Relaxed structures: Bi2Se3

Biaxial strain was applied to a sheet of Bi2Se3 in its plane. Positive strain is tensile. Only the atoms relaxed in the strained cells.

A sheet of Bi2Se3, +1% biaxial strain in its plane, relaxed in PBE (GPAW):
5
Lattice="4.2211 0 0 -2.1106 3.6556 0 0 0 19.99" pbc="T T F"
Se 2.111 1.219 6.513
Bi 0 2.437 8.057
Se 0 0 9.995
Bi 2.111 1.219 11.933
Se 0 2.437 13.477

A sheet of Bi2Se3, +2% biaxial strain in its plane, relaxed in PBE (GPAW):
5
Lattice="4.2629 0 0 -2.1315 3.6918 0 0 0 19.99" pbc="T T F"
Se 2.131 1.231 6.55
Bi 0 2.461 8.073
Se 0 0 9.995
Bi 2.131 1.231 11.917
Se 0 2.461 13.44

A sheet of Bi2Se3, +3% biaxial strain in its plane, relaxed in PBE (GPAW):
5
Lattice="4.3047 0 0 -2.1523 3.728 0 0 0 19.99" pbc="T T F"
Se 2.152 1.243 6.588
Bi 0 2.485 8.089
Se 0 0 9.995
Bi 2.152 1.243 11.901
Se 0 2.485 13.402
